Relaxed structures: TaIrAl2

In TaIrAl2, one Al atom in 16 was replaced by Zn or Pb. All runs used one cell of 32 atoms, in which the atoms and the lattice relaxed.

TaIrAl2 (P4/mmm), relaxed in r2SCAN:
{"group": "P4/mmm", "cell": {"a": 2.92, "c": 7.02}, "sites": [["Al", "2h", 0.5, 0.5, 0.2814], ["Ir", "1b", 0, 0, 0.5], ["Ta", "1a", 0, 0, 0]]}

TaIrAl2 (P4/mmm), relaxed in PBEsol:
{"group": "P4/mmm", "cell": {"a": 2.911, "c": 7.009}, "sites": [["Al", "2h", 0.5, 0.5, 0.2803], ["Ir", "1b", 0, 0, 0.5], ["Ta", "1a", 0, 0, 0]]}

TaIrAl2 (P4/mmm), relaxed in HSE06:
{"group": "P4/mmm", "cell": {"a": 2.914, "c": 7.024}, "sites": [["Al", "2h", 0.5, 0.5, 0.282], ["Ir", "1b", 0, 0, 0.5], ["Ta", "1a", 0, 0, 0]]}

Zn substituting for Al in TaIrAl2 (P4/mmm), 1 in 16, relaxed in r2SCAN:
{"group": "I4mm", "cell": {"a": 8.262, "c": 14.018}, "sites": [["Al", "2a", 0, 0, 0.3585], ["Al", "2a", 0, 0, 0.6408], ["Al", "2a", 0, 0, 0.8599], ["Al", "4b", 0, 0.5, 0.1417], ["Al", "4b", 0, 0.5, 0.3583], ["Al", "8c", 0.249, 0.249, 0.1417], ["Al", "8c", 0.2499, 0.2499, 0.8593], ["Ir", "8d", 0, 0.2492, 0.7501], ["Ir", "8d", 0, 0.2505, 0.2511], ["Ta", "8d", 0, 0.2503, 0.5], ["Ta", "8d", 0, 0.2512, 0.9998], ["Zn", "2a", 0, 0, 0.1331]]}

Zn substituting for Al in TaIrAl2 (P4/mmm), 1 in 16, relaxed in PBEsol:
{"group": "I4mm", "cell": {"a": 8.237, "c": 13.985}, "sites": [["Al", "2a", 0, 0, 0.3591], ["Al", "2a", 0, 0, 0.6402], ["Al", "2a", 0, 0, 0.8605], ["Al", "4b", 0, 0.5, 0.1412], ["Al", "4b", 0, 0.5, 0.3588], ["Al", "8c", 0.2489, 0.2489, 0.1411], ["Al", "8c", 0.2499, 0.2499, 0.8598], ["Ir", "8d", 0, 0.2492, 0.7501], ["Ir", "8d", 0, 0.2503, 0.251], ["Ta", "8d", 0, 0.2503, 0.5], ["Ta", "8d", 0, 0.2511, 0.9999], ["Zn", "2a", 0, 0, 0.1328]]}

Zn substituting for Al in TaIrAl2 (P4/mmm), 1 in 16, relaxed in HSE06:
{"group": "I4mm", "cell": {"a": 8.247, "c": 14.031}, "sites": [["Al", "2a", 0, 0, 0.358], ["Al", "2a", 0, 0, 0.6412], ["Al", "2a", 0, 0, 0.8594], ["Al", "4b", 0, 0.5, 0.1419], ["Al", "4b", 0, 0.5, 0.3581], ["Al", "8c", 0.2488, 0.2488, 0.142], ["Al", "8c", 0.2499, 0.2499, 0.859], ["Ir", "8d", 0, 0.2492, 0.7501], ["Ir", "8d", 0, 0.251, 0.2515], ["Ta", "8d", 0, 0.2503, 0.5], ["Ta", "8d", 0, 0.2514, 0.9994], ["Zn", "2a", 0, 0, 0.1338]]}

Pb substituting for Al in TaIrAl2 (P4/mmm), 1 in 16, relaxed in r2SCAN:
{"group": "I4mm", "cell": {"a": 8.294, "c": 14.221}, "sites": [["Al", "2a", 0, 0, 0.3608], ["Al", "2a", 0, 0, 0.6419], ["Al", "2a", 0, 0, 0.8605], ["Al", "4b", 0, 0.5, 0.1417], ["Al", "4b", 0, 0.5, 0.3582], ["Al", "8c", 0.2445, 0.2445, 0.6418], ["Al", "8c", 0.2495, 0.2495, 0.3597], ["Ir", "8d", 0, 0.2492, 0.7523], ["Ir", "8d", 0, 0.2528, 0.2535], ["Pb", "2a", 0, 0, 0.1284], ["Ta", "8d", 0, 0.2491, 0.4993], ["Ta", "8d", 0, 0.2584, 0.9954]]}

Pb substituting for Al in TaIrAl2 (P4/mmm), 1 in 16, relaxed in PBEsol:
{"group": "I4mm", "cell": {"a": 8.26, "c": 14.223}, "sites": [["Al", "2a", 0, 0, 0.3611], ["Al", "2a", 0, 0, 0.6413], ["Al", "2a", 0, 0, 0.8613], ["Al", "4b", 0, 0.5, 0.1412], ["Al", "4b", 0, 0.5, 0.3587], ["Al", "8c", 0.2445, 0.2445, 0.6412], ["Al", "8c", 0.2495, 0.2495, 0.3603], ["Ir", "8d", 0, 0.2491, 0.7526], ["Ir", "8d", 0, 0.2527, 0.2535], ["Pb", "2a", 0, 0, 0.1283], ["Ta", "8d", 0, 0.2492, 0.499], ["Ta", "8d", 0, 0.2586, 0.9954]]}

Pb substituting for Al in TaIrAl2 (P4/mmm), 1 in 16, relaxed in HSE06:
{"group": "I4mm", "cell": {"a": 8.279, "c": 14.213}, "sites": [["Al", "2a", 0, 0, 0.3606], ["Al", "2a", 0, 0, 0.6422], ["Al", "2a", 0, 0, 0.8599], ["Al", "4b", 0, 0.5, 0.142], ["Al", "4b", 0, 0.5, 0.358], ["Al", "8c", 0.2446, 0.2446, 0.6421], ["Al", "8c", 0.2495, 0.2495, 0.3594], ["Ir", "8d", 0, 0.2493, 0.7522], ["Ir", "8d", 0, 0.2527, 0.2536], ["Pb", "2a", 0, 0, 0.1291], ["Ta", "8d", 0, 0.2493, 0.4995], ["Ta", "8d", 0, 0.2578, 0.9953]]}
